Relaxed structures: AgSbSe

Films of AgSbSe with (010) faces were cut to different thicknesses. Each has the bulk's composition, and bare surfaces. Indices refer to the conventional cell of the ordered crystal (Pnma). The in-plane lattice was held at the bulk's, and all atoms relaxed.

The (010) surface of AgSbSe (Pnma), 4.3 Å film, relaxed in r2SCAN:
12
Lattice="6.3682 0 0 0 12.8292 0 0 0 15.1494" pbc="T T F"
Se 2.018 4.47 6.204
Se 1.167 10.885 6.204
Sb 2.292 0.337 6.624
Sb 0.892 6.751 6.624
Ag 0.697 2.633 7.381
Ag 2.487 9.048 7.381
Ag 3.881 3.782 7.769
Ag 5.671 10.196 7.769
Sb 5.476 6.078 8.525
Sb 4.076 12.492 8.525
Se 5.202 1.944 8.946
Se 4.351 8.359 8.946

The (010) surface of AgSbSe (Pnma), 4.3 Å film, relaxed in PBEsol:
12
Lattice="6.2632 0 0 0 12.6895 0 0 0 15.1494" pbc="T T F"
Se 2.018 4.432 6.205
Se 1.113 10.777 6.205
Sb 2.243 0.381 6.639
Sb 0.888 6.725 6.639
Ag 0.696 2.654 7.394
Ag 2.435 8.999 7.394
Ag 3.828 3.691 7.756
Ag 5.567 10.035 7.756
Sb 5.375 5.964 8.51
Sb 4.02 12.309 8.51
Se 5.15 1.913 8.944
Se 4.245 8.257 8.944

The (010) surface of AgSbSe (Pnma), 6.4 Å film, relaxed in r2SCAN:
18
Lattice="6.3682 0 0 0 12.8292 0 0 0 17.2988" pbc="T T F"
Se 2.138 4.481 6.31
Se 1.046 10.896 6.31
Sb 2.201 0.178 7.164
Ag 0.673 2.618 7.161
Sb 0.983 6.592 7.164
Ag 2.511 9.032 7.161
Se 5.071 1.953 8.649
Ag 3.031 3.616 8.649
Sb 5.037 5.82 8.649
Se 4.481 8.368 8.649
Ag 0.153 10.031 8.649
Sb 4.515 12.234 8.649
Sb 2.201 0.178 10.135
Ag 0.673 2.618 10.137
Sb 0.983 6.592 10.135
Ag 2.511 9.032 10.137
Se 2.138 4.481 10.988
Se 1.046 10.896 10.988

The (010) surface of AgSbSe (Pnma), 6.4 Å film, relaxed in PBEsol:
18
Lattice="6.2632 0 0 0 12.6895 0 0 0 17.2988" pbc="T T F"
Se 2.152 4.441 6.343
Se 0.98 10.786 6.343
Sb 2.172 0.211 7.178
Ag 0.673 2.618 7.178
Sb 0.96 6.555 7.178
Ag 2.459 8.962 7.178
Se 5.01 1.905 8.649
Ag 2.998 3.536 8.649
Sb 4.931 5.679 8.649
Se 4.385 8.25 8.649
Ag 0.134 9.881 8.649
Sb 4.464 12.024 8.649
Sb 2.172 0.211 10.121
Ag 0.673 2.618 10.12
Sb 0.96 6.555 10.121
Ag 2.459 8.962 10.12
Se 2.152 4.441 10.955
Se 0.98 10.786 10.955

The (010) surface of AgSbSe (Pnma), 8.6 Å film, relaxed in r2SCAN:
24
Lattice="6.3682 0 0 0 12.8292 0 0 0 19.4482" pbc="T T F"
Sb 0.87 6.401 6.39
Sb 2.314 12.815 6.39
Se 2.394 4.37 6.574
Se 0.79 10.785 6.574
Ag 1.057 2.294 7.343
Ag 2.127 8.709 7.343
Se 5.053 2.06 8.359
Se 4.499 8.475 8.359
Sb 5.492 6.092 8.583
Sb 4.06 12.507 8.583
Ag 3.406 4.251 8.994
Ag 6.147 10.665 8.994
Ag 0.222 2.164 10.454
Ag 2.962 8.578 10.454
Sb 2.308 0.322 10.865
Sb 0.876 6.737 10.865
Se 1.869 4.354 11.089
Se 1.315 10.769 11.089
Ag 4.241 4.121 12.105
Ag 5.311 10.535 12.105
Se 5.578 2.045 12.874
Se 3.974 8.459 12.874
Sb 4.054 0.014 13.058
Sb 5.498 6.428 13.058

The (010) surface of AgSbSe (Pnma), 8.6 Å film, relaxed in PBEsol:
24
Lattice="6.2632 0 0 0 12.6895 0 0 0 19.4482" pbc="T T F"
Sb 0.878 6.259 6.505
Sb 2.254 12.603 6.505
Se 2.449 4.251 6.681
Se 0.683 10.596 6.681
Ag 1.125 2.233 7.504
Ag 2.007 8.578 7.504
Se 4.957 1.961 8.283
Se 4.438 8.306 8.283
Sb 5.368 5.891 8.655
Sb 4.027 12.236 8.655
Ag 3.327 3.996 9.114
Ag 6.068 10.341 9.114
Ag 0.196 2.349 10.334
Ag 2.936 8.694 10.334
Sb 2.237 0.454 10.794
Sb 0.895 6.799 10.794
Se 1.825 4.384 11.166
Se 1.307 10.729 11.166
Ag 4.256 4.112 11.945
Ag 5.139 10.457 11.945
Se 5.581 2.093 12.767
Se 3.814 8.438 12.767
Sb 4.01 0.086 12.943
Sb 5.385 6.431 12.943

The (010) surface of AgSbSe (Pnma), 10.7 Å film, relaxed in r2SCAN:
30
Lattice="6.3682 0 0 0 12.8292 0 0 0 21.5976" pbc="T T F"
Sb 2.369 0.114 6.392
Se 2.255 4.436 6.427
Sb 0.815 6.529 6.392
Se 0.929 10.851 6.427
Ag 0.971 2.354 7.24
Ag 2.213 8.768 7.24
Se 5.164 2.084 8.597
Sb 5.454 6.145 8.591
Se 4.388 8.499 8.597
Sb 4.099 12.559 8.591
Ag 3.5 4.188 8.722
Ag 6.053 10.603 8.722
Sb 2.281 0.199 10.799
Ag 0.264 2.1 10.799
Se 1.9 4.245 10.799
Sb 0.903 6.613 10.799
Ag 2.921 8.514 10.799
Se 1.284 10.66 10.799
Ag 3.5 4.188 12.876
Ag 6.053 10.603 12.876
Se 5.164 2.084 13
Sb 5.454 6.145 13.006
Se 4.388 8.499 13
Sb 4.099 12.559 13.006
Ag 0.971 2.354 14.357
Ag 2.213 8.768 14.357
Sb 2.369 0.114 15.205
Se 2.255 4.436 15.17
Sb 0.815 6.529 15.205
Se 0.929 10.851 15.17

The (010) surface of AgSbSe (Pnma), 10.7 Å film, relaxed in PBEsol:
30
Lattice="6.2632 0 0 0 12.6895 0 0 0 21.5976" pbc="T T F"
Sb 2.347 0.145 6.439
Se 2.244 4.398 6.421
Sb 0.785 6.489 6.439
Se 0.888 10.743 6.421
Ag 1.001 2.367 7.299
Ag 2.13 8.712 7.299
Se 5.125 2.066 8.635
Sb 5.325 6.037 8.614
Se 4.27 8.411 8.635
Sb 4.07 12.382 8.614
Ag 3.412 4.067 8.692
Ag 5.983 10.412 8.692
Sb 2.259 0.216 10.799
Ag 0.3 2.119 10.799
Se 1.923 4.197 10.799
Sb 0.872 6.561 10.799
Ag 2.832 8.464 10.799
Se 1.209 10.541 10.799
Ag 3.412 4.067 12.906
Ag 5.983 10.412 12.906
Se 5.125 2.066 12.963
Sb 5.325 6.037 12.984
Se 4.27 8.411 12.963
Sb 4.07 12.382 12.984
Ag 1.001 2.367 14.299
Ag 2.13 8.712 14.299
Sb 2.347 0.145 15.159
Se 2.244 4.398 15.176
Sb 0.785 6.489 15.159
Se 0.888 10.743 15.176
